Relaxed structures: In2Al3PAs4

In In2Al3PAs4, one In atom in 8 (site 2 of 2) was replaced by Mg or Ga. All runs used one cell of 40 atoms, in which the atoms and the lattice relaxed.

In2Al3PAs4 (R3m), relaxed in r2SCAN:
{"group": "R3m", "cell": {"a": 4.103, "c": 50.448}, "sites": [["Al", "3a", 0, 0, 0.1963], ["Al", "3a", 0, 0, 0.4044], ["Al", "3a", 0, 0, 0.7987], ["As", "3a", 0, 0, 0.0557], ["As", "3a", 0, 0, 0.2447], ["As", "3a", 0, 0, 0.65], ["As", "3a", 0, 0, 0.8475], ["In", "3a", 0, 0, 0.0034], ["In", "3a", 0, 0, 0.598], ["P", "3a", 0, 0, 0.4515]]}

In2Al3PAs4 (R3m), relaxed in PBEsol:
{"group": "R3m", "cell": {"a": 4.096, "c": 50.288}, "sites": [["Al", "3a", 0, 0, 0.1962], ["Al", "3a", 0, 0, 0.4043], ["Al", "3a", 0, 0, 0.7985], ["As", "3a", 0, 0, 0.0557], ["As", "3a", 0, 0, 0.2448], ["As", "3a", 0, 0, 0.65], ["As", "3a", 0, 0, 0.8475], ["In", "3a", 0, 0, 0.0034], ["In", "3a", 0, 0, 0.5981], ["P", "3a", 0, 0, 0.4516]]}

In2Al3PAs4 (R3m), relaxed in r2SCAN+D3(BJ):
{"group": "R3m", "cell": {"a": 4.084, "c": 50.226}, "sites": [["Al", "3a", 0, 0, 0.1962], ["Al", "3a", 0, 0, 0.4044], ["Al", "3a", 0, 0, 0.7987], ["As", "3a", 0, 0, 0.0557], ["As", "3a", 0, 0, 0.2446], ["As", "3a", 0, 0, 0.6499], ["As", "3a", 0, 0, 0.8475], ["In", "3a", 0, 0, 0.0034], ["In", "3a", 0, 0, 0.5981], ["P", "3a", 0, 0, 0.4515]]}

Mg substituting for In (site 2 of 2) in In2Al3PAs4 (R3m), 1 in 8, spin-polarized, relaxed in r2SCAN:
{"group": "R3m", "cell": {"a": 8.16, "c": 50.719}, "sites": [["Al", "3a", 0, 0, 0.2986], ["Al", "3a", 0, 0, 0.6962], ["Al", "3a", 0, 0, 0.905], ["Al", "9b", 0.0003, 0.5002, 0.2989], ["Al", "9b", 0.1669, 0.3338, 0.2379], ["Al", "9b", 0.1674, 0.3347, 0.0297], ["As", "3a", 0, 0, 0.1503], ["As", "3a", 0, 0, 0.347], ["As", "3a", 0, 0, 0.5553], ["As", "3a", 0, 0, 0.7446], ["As", "9b", 0.0012, 0.5006, 0.5559], ["As", "9b", 0.0123, 0.5062, 0.7443], ["As", "9b", 0.1667, 0.3334, 0.6807], ["As", "9b", 0.1674, 0.3349, 0.4826], ["In", "3a", 0, 0, 0.5033], ["In", "9b", 0.0065, 0.5032, 0.0972], ["In", "9b", 0.1675, 0.3349, 0.8374], ["Mg", "3a", 0, 0, 0.1001], ["P", "3a", 0, 0, 0.9518], ["P", "9b", 0.1669, 0.3337, 0.2847]]}

Mg substituting for In (site 2 of 2) in In2Al3PAs4 (R3m), 1 in 8, spin-polarized, relaxed in PBEsol:
{"group": "R3m", "cell": {"a": 8.142, "c": 50.609}, "sites": [["Al", "3a", 0, 0, 0.2984], ["Al", "3a", 0, 0, 0.6963], ["Al", "3a", 0, 0, 0.9051], ["Al", "9b", 0.0005, 0.5002, 0.2988], ["Al", "9b", 0.167, 0.3339, 0.2378], ["Al", "9b", 0.1674, 0.3348, 0.0296], ["As", "3a", 0, 0, 0.1508], ["As", "3a", 0, 0, 0.3469], ["As", "3a", 0, 0, 0.5552], ["As", "3a", 0, 0, 0.7447], ["As", "9b", 0.0001, 0.5, 0.3473], ["As", "9b", 0.0016, 0.5008, 0.5559], ["As", "9b", 0.0143, 0.5072, 0.7444], ["As", "9b", 0.1675, 0.3349, 0.4824], ["In", "3a", 0, 0, 0.5032], ["In", "9b", 0.0074, 0.5037, 0.0971], ["In", "9b", 0.1668, 0.3335, 0.8375], ["Mg", "3a", 0, 0, 0.1008], ["P", "3a", 0, 0, 0.9519], ["P", "9b", 0.1669, 0.3338, 0.2847]]}

Mg substituting for In (site 2 of 2) in In2Al3PAs4 (R3m), 1 in 8, spin-polarized, relaxed in r2SCAN+D3(BJ):
{"group": "R3m", "cell": {"a": 8.12, "c": 50.504}, "sites": [["Al", "3a", 0, 0, 0.2986], ["Al", "3a", 0, 0, 0.6962], ["Al", "3a", 0, 0, 0.905], ["Al", "9b", 0.0004, 0.5002, 0.2989], ["Al", "9b", 0.1669, 0.3338, 0.2379], ["Al", "9b", 0.1673, 0.3347, 0.0297], ["As", "3a", 0, 0, 0.1503], ["As", "3a", 0, 0, 0.347], ["As", "3a", 0, 0, 0.5553], ["As", "3a", 0, 0, 0.7445], ["As", "9b", 0.0013, 0.5006, 0.556], ["As", "9b", 0.013, 0.5065, 0.7443], ["As", "9b", 0.1667, 0.3334, 0.6807], ["As", "9b", 0.1675, 0.3349, 0.4825], ["In", "3a", 0, 0, 0.5033], ["In", "9b", 0.0067, 0.5034, 0.0972], ["In", "9b", 0.1674, 0.3347, 0.8374], ["Mg", "3a", 0, 0, 0.1002], ["P", "3a", 0, 0, 0.9518], ["P", "9b", 0.1669, 0.3337, 0.2847]]}

Ga substituting for In (site 2 of 2) in In2Al3PAs4 (R3m), 1 in 8, relaxed in r2SCAN:
{"group": "R3m", "cell": {"a": 8.177, "c": 50.208}, "sites": [["Al", "3a", 0, 0, 0.2996], ["Al", "3a", 0, 0, 0.6962], ["Al", "3a", 0, 0, 0.9035], ["Al", "9b", 0.0011, 0.5006, 0.9044], ["Al", "9b", 0.0026, 0.5013, 0.6971], ["Al", "9b", 0.167, 0.334, 0.632], ["As", "3a", 0, 0, 0.1464], ["As", "3a", 0, 0, 0.3489], ["As", "3a", 0, 0, 0.5561], ["As", "3a", 0, 0, 0.7446], ["As", "9b", 0.0004, 0.5002, 0.15], ["As", "9b", 0.0141, 0.507, 0.7459], ["As", "9b", 0.167, 0.334, 0.6809], ["As", "9b", 0.1676, 0.3351, 0.8884], ["Ga", "3a", 0, 0, 0.0971], ["In", "3a", 0, 0, 0.5037], ["In", "9b", 0.0005, 0.5003, 0.0981], ["In", "9b", 0.1693, 0.3386, 0.8358], ["P", "3a", 0, 0, 0.9509], ["P", "9b", 0.001, 0.5005, 0.9517]]}

Ga substituting for In (site 2 of 2) in In2Al3PAs4 (R3m), 1 in 8, relaxed in PBEsol:
{"group": "R3m", "cell": {"a": 8.165, "c": 50.059}, "sites": [["Al", "3a", 0, 0, 0.2995], ["Al", "3a", 0, 0, 0.6961], ["Al", "3a", 0, 0, 0.9034], ["Al", "9b", 0.0012, 0.5006, 0.9044], ["Al", "9b", 0.0026, 0.5013, 0.6971], ["Al", "9b", 0.167, 0.3341, 0.6318], ["As", "3a", 0, 0, 0.1465], ["As", "3a", 0, 0, 0.3489], ["As", "3a", 0, 0, 0.5561], ["As", "3a", 0, 0, 0.7447], ["As", "9b", 0.0005, 0.5002, 0.1501], ["As", "9b", 0.0141, 0.507, 0.746], ["As", "9b", 0.167, 0.334, 0.6809], ["As", "9b", 0.1676, 0.3351, 0.8884], ["Ga", "3a", 0, 0, 0.0973], ["In", "3a", 0, 0, 0.5037], ["In", "9b", 0.0006, 0.5003, 0.0981], ["In", "9b", 0.1693, 0.3386, 0.8358], ["P", "3a", 0, 0, 0.9509], ["P", "9b", 0.0011, 0.5005, 0.9518]]}

Ga substituting for In (site 2 of 2) in In2Al3PAs4 (R3m), 1 in 8, relaxed in r2SCAN+D3(BJ):
{"group": "R3m", "cell": {"a": 8.139, "c": 49.985}, "sites": [["Al", "3a", 0, 0, 0.2996], ["Al", "3a", 0, 0, 0.6961], ["Al", "3a", 0, 0, 0.9035], ["Al", "9b", 0.0012, 0.5006, 0.9044], ["Al", "9b", 0.0026, 0.5013, 0.697], ["Al", "9b", 0.167, 0.3341, 0.632], ["As", "3a", 0, 0, 0.1463], ["As", "3a", 0, 0, 0.3489], ["As", "3a", 0, 0, 0.5561], ["As", "3a", 0, 0, 0.7446], ["As", "9b", 0.0004, 0.5002, 0.15], ["As", "9b", 0.0141, 0.5071, 0.7458], ["As", "9b", 0.167, 0.334, 0.6809], ["As", "9b", 0.1676, 0.3352, 0.8884], ["Ga", "3a", 0, 0, 0.0971], ["In", "3a", 0, 0, 0.5037], ["In", "9b", 0.0006, 0.5003, 0.0981], ["In", "9b", 0.1694, 0.3389, 0.8358], ["P", "3a", 0, 0, 0.9509], ["P", "9b", 0.0011, 0.5005, 0.9518]]}
